Relaxed structures: Ca3Ni4In4

The outermost plane of In on both faces of a (001) film of Ca3Ni4In4 was replaced by Zn, Ga or Tl. The film has 22 atoms in its cell. They relaxed, at the in-plane lattice that an earlier step gave it.

A (001) film of Ca3Ni4In4, about 8 Å thick (on the ordered crystal's own axes), relaxed in PBEsol:
22
Lattice="7.6899 0 0 0 7.6899 0 0 0 19.9551" pbc="T T F"
In 5.301 2.389 6.425
In 2.389 5.301 6.425
Ni 2.967 2.967 7.292
Ni 4.723 4.723 7.292
Ca 0 0 7.992
Ca 3.845 0 8.034
Ca 0 3.845 8.034
Ni 4.704 2.986 8.959
Ni 2.986 4.704 8.959
In 2.287 2.287 9.642
In 5.403 5.403 9.642
In 6.132 1.558 10.313
In 1.558 6.132 10.313
Ni 0.859 0.859 10.996
Ni 6.831 6.831 10.996
Ca 3.845 0 11.921
Ca 0 3.845 11.921
Ca 3.845 3.845 11.963
Ni 6.812 0.878 12.663
Ni 0.878 6.812 12.663
In 1.456 1.456 13.53
In 6.234 6.234 13.53

A (001) film of Ca3Ni4In4, about 8 Å thick (on the ordered crystal's own axes), with Zn for the outermost In, relaxed in PBEsol:
22
Lattice="7.6899 0 0 0 7.6899 0 0 0 20.1024" pbc="T T F"
Zn 5.255 2.435 6.709
Zn 2.435 5.255 6.709
Ni 2.997 2.997 7.33
Ni 4.693 4.693 7.33
Ca 3.845 0 8.028
Ca 0 3.845 8.028
Ca 0 0 8.311
Ni 4.72 2.97 9.003
Ni 2.97 4.72 9.003
In 2.238 2.238 9.599
In 5.452 5.452 9.599
In 6.083 1.607 10.503
In 1.607 6.083 10.503
Ni 0.875 0.875 11.1
Ni 6.815 6.815 11.1
Ca 3.845 3.845 11.792
Ca 3.845 0 12.075
Ca 0 3.845 12.075
Ni 6.842 0.848 12.772
Ni 0.848 6.842 12.772
Zn 1.41 1.41 13.394
Zn 6.28 6.28 13.394

A (001) film of Ca3Ni4In4, about 8 Å thick (on the ordered crystal's own axes), with Ga for the outermost In, relaxed in PBEsol:
22
Lattice="7.6899 0 0 0 7.6899 0 0 0 20.1024" pbc="T T F"
Ga 5.194 2.496 6.739
Ga 2.496 5.194 6.739
Ni 2.967 2.967 7.328
Ni 4.722 4.722 7.328
Ca 3.845 0 8.015
Ca 0 3.845 8.015
Ca 0 0 8.175
Ni 4.718 2.971 9.038
Ni 2.971 4.718 9.038
In 2.275 2.275 9.652
In 5.415 5.415 9.652
In 6.12 1.57 10.451
In 1.57 6.12 10.451
Ni 0.874 0.874 11.064
Ni 6.816 6.816 11.064
Ca 3.845 3.845 11.927
Ca 3.845 0 12.088
Ca 0 3.845 12.088
Ni 6.812 0.878 12.774
Ni 0.878 6.812 12.774
Ga 1.349 1.349 13.363
Ga 6.341 6.341 13.363

A (001) film of Ca3Ni4In4, about 8 Å thick (on the ordered crystal's own axes), with Tl for the outermost In, relaxed in PBEsol:
22
Lattice="7.6899 0 0 0 7.6899 0 0 0 20.1024" pbc="T T F"
Tl 5.344 2.346 6.448
Tl 2.346 5.344 6.448
Ni 2.969 2.969 7.374
Ni 4.721 4.721 7.374
Ca 0 0 8.081
Ca 3.845 0 8.107
Ca 0 3.845 8.107
Ni 4.693 2.997 9.046
Ni 2.997 4.693 9.046
In 2.281 2.281 9.718
In 5.409 5.409 9.718
In 6.126 1.564 10.384
In 1.564 6.126 10.384
Ni 0.848 0.848 11.056
Ni 6.841 6.841 11.056
Ca 3.845 0 11.996
Ca 0 3.845 11.996
Ca 3.845 3.845 12.022
Ni 6.814 0.876 12.728
Ni 0.876 6.814 12.728
Tl 1.499 1.499 13.654
Tl 6.191 6.191 13.654
